Tetragonal MgV4Ge11 from first principles

The starting structure is that of Ti4ZnAl11 (P4mm), with Ti replaced by V, Zn replaced by Mg, and Al replaced by Ge.

VASP relaxed the atoms and the lattice in PBE, with PBE PAW potentials (Mg, V_pv, Ge_d), a 520 eV cutoff, Gaussian smearing of 0.1 eV and 6×6×2 k-points along the computed cell's own vectors. The spins are collinear and spin–orbit coupling is left out, so no moment has an orbital part. An atom's moment is the part within a sphere round it, so the atoms' moments needn't add up to the cell's. In a test, such moments on V to Ni lay typically 0.2 to 0.4 μB from measured ordered moments. In a test, a search of spin orders like the one below ended with antiparallel spins for three in four known antiferromagnets, and with parallel ones for seven in eight ferromagnets.

Computing times, on virtual CPUs of a shared Intel Xeon server
Method | k-points | Work | Runs | Total CPU time
PBE (VASP) | 6×6×2 | 1 cell of 16 atoms, relaxed | 9 | 5.9 h
A total includes any relaxation, mostly from another method's geometry, and further runs for band edges, spin states, other properties or references, whose cells and meshes can differ.

A machine-learned potential finds that the relaxed structure, once disturbed, distorts and gains about 140 meV per atom or more. The PBE formation energy is against the pure elements, each relaxed by the same method, and has no fitted corrections. In a test on known compounds, such values lay typically 0.05 eV per atom from measured enthalpies, and over 0.18 in one case of ten.

Property | Method and value
Net spin moment of the 16-atom cell | PBE gives 0.08 μB
Formation energy | PBE gives 0.190 eV/atom
Volume | PBE gives 17.19 Å³ per atom

In PBE the state given has antiparallel spins that cancel, and no gap or one of under 0.1 eV. Its spins started with sizes of 2.5 μB on V. The crystal was first relaxed from a start with parallel spins, and two other patterns of signs were then tried at that geometry. The lower lay 73 meV per atom of V below the first state, so it was relaxed in its turn and is the one given. The first had parallel spins, with a net moment of 8.25 μB for this cell. An order that wasn't tried may lie lower. The relaxation kept the symmetry of the atoms and their starting spins. Any distortions of under 0.02 Å were then averaged out.

As the formation energy is positive, the crystal is unstable against its elements in this method.

The crystal is tetragonal, P4mm (No. 99), with a = 4.302 Å, c = 14.860 Å. These and the sites are of the conventional cell, and the computed one has 16 atoms.

Element | Site | Position | Spin moment in PBE (μB)
Mg | 1b | 1/2, 1/2, 0.1292 | 0.00
V | 1b | 1/2, 1/2, 0.3922 | −2.01
V | 1a | 0, 0, 0.8949 | −2.02
V | 1a | 0, 0, 0.1031 | 1.88
V | 1b | 1/2, 1/2, 0.6036 | 2.07
Ge | 2c | 0, 1/2, 0.0015 | 0.00
Ge | 2c | 0, 1/2, 0.4988 | 0.00
Ge | 2c | 0, 1/2, 0.2499 | 0.01
Ge | 2c | 0, 1/2, 0.7505 | 0.00
Ge | 1a | 0, 0, 0.6239 | −0.02
Ge | 1a | 0, 0, 0.3762 | 0.03
Ge | 1b | 1/2, 1/2, 0.8756 | 0.03